Monoclinic YRu2VO7 from first principles

The starting structure is that of YBiRu2O7 (Imma), with Bi replaced by V.

Method
VASP relaxed the atoms and the lattice in PBE+U, with PBE PAW potentials (O, V_pv, Y_sv, Ru_pv), a 520 eV cutoff, Gaussian smearing of 0.05 eV, U = 3.25 eV on V d and 5×5×5 k-points along the computed cell's own vectors. r2SCAN was run once at that geometry, with no U, from the same starting spins. The spins are collinear and spin–orbit coupling is left out, so no moment has an orbital part. An atom's moment is the part within a sphere round it, so the atoms' moments needn't add up to the cell's. In a test, such moments on V to Ni lay typically 0.2 to 0.4 μB from measured ordered moments. In a test, a search of spin orders like the one below ended with antiparallel spins for three in four known antiferromagnets, and with parallel ones for seven in eight ferromagnets.

Computing times, on virtual CPUs of a shared Intel Xeon server
Method | k-points | Work | Runs | Total CPU time
PBE+U (VASP) | 5×5×5 | 1 cell of 22 atoms, relaxed | 9 | 10 h
r2SCAN (VASP) | 5×5×5 | 1 cell of 22 atoms, fixed geometry | 1 | 4 h
A total includes any relaxation, mostly from another method's geometry, and further runs for band edges, spin states, other properties or references, whose cells and meshes can differ.

A machine-learned potential finds that the relaxed structure, once disturbed, distorts and gains about 7 meV per atom or more. The relaxed crystal lies within 0.1 Å of the higher symmetry Imma. In a test of crystals so near a higher symmetry, about one in twenty had stopped over 1 meV per atom short of its minimum. In a metal, r2SCAN tends to overstate moments. The PBE+U formation energy is against the pure elements, each relaxed by the same method but with no U on V. It includes the fitted corrections of Wang et al. (2021) that the Materials Project uses: −0.687 eV for each O and −1.700 eV for each V. In a test on known compounds, such values lay typically 0.05 eV per atom from measured enthalpies, and over 0.18 in one case of ten. It doesn't show whether the crystal is stable against other compounds.

Structure
The crystal is monoclinic (C2/c). Its 22-atom cell in JSON:
{"lattice_angstrom": [[-3.5406, 3.5635, 4.978], [3.5406, -3.5635, 4.978], [3.5123, 3.5354, -4.978]], "species": ["O", "O", "O", "O", "O", "O", "O", "O", "O", "O", "O", "O", "O", "O", "V", "V", "Y", "Y", "Ru", "Ru", "Ru", "Ru"], "fractional": [[0.8413, 0.0807, 0.1798], [0.392, 0.0827, 0.7365], [0.4111, 0.6611, 0.75], [0.4009, 0.6615, 0.3202], [0.8462, 0.6555, 0.7635], [0.8356, 0.0856, 0.75], [0.1587, 0.9193, 0.8202], [0.608, 0.9173, 0.2635], [0.5889, 0.3389, 0.25], [0.5991, 0.3385, 0.6798], [0.1538, 0.3445, 0.2365], [0.1644, 0.9144, 0.25], [0.1101, 0.3601, 0.75], [0.8899, 0.6399, 0.25], [0.0, 0.5, 0.0], [0.0, 0.0, 0.5], [0.0, 0.5, 0.5], [0.5, 0.5, 0.0], [0.5, 0.0, 0.0], [0.5, 0.5, 0.5], [0.5, 0.0, 0.5], [0.0, 0.0, 0.0]]}

Spin moments in μB, in the same order of atoms:
PBE+U: 0.01 0.08 0.00 −0.01 −0.08 0.00 0.01 0.08 0.00 −0.01 −0.08 0.00 0.00 0.00 1.94 −1.94 −0.02 0.02 1.29 −1.29 1.38 −1.38
r2SCAN: 0.01 0.08 0.00 −0.01 −0.08 0.00 0.01 0.08 0.00 −0.01 −0.08 0.00 0.00 0.00 1.88 −1.88 −0.02 0.02 1.53 −1.53 1.54 −1.54

Results
Property | Method and value
Net spin moment of the 22-atom cell | PBE+U gives 0.00 μB, r2SCAN gives 0.00 μB
Formation energy | PBE+U gives −2.220 eV/atom
Volume | PBE+U gives 11.33 Å³ per atom

In PBE+U the state given has antiparallel spins that cancel, and no gap or one of under 0.1 eV. Its spins started with sizes of 3 μB on V and 2 μB on Ru. The crystal was first relaxed from a start with parallel spins, and two other patterns of signs were then tried at that geometry. The lower lay 36 meV per atom of Ru or V below the first state, so it was relaxed in its turn and is the one given. The first had parallel spins, with a net moment of 9.74 μB for this cell. An order that wasn't tried may lie lower. The relaxation kept the symmetry of the atoms and their starting spins. Any distortions of under 0.02 Å were then averaged out. The crystal started in the space group Imma and ended in C2/c. That change may belong to this one state at 0 K, and need not be seen in a sample.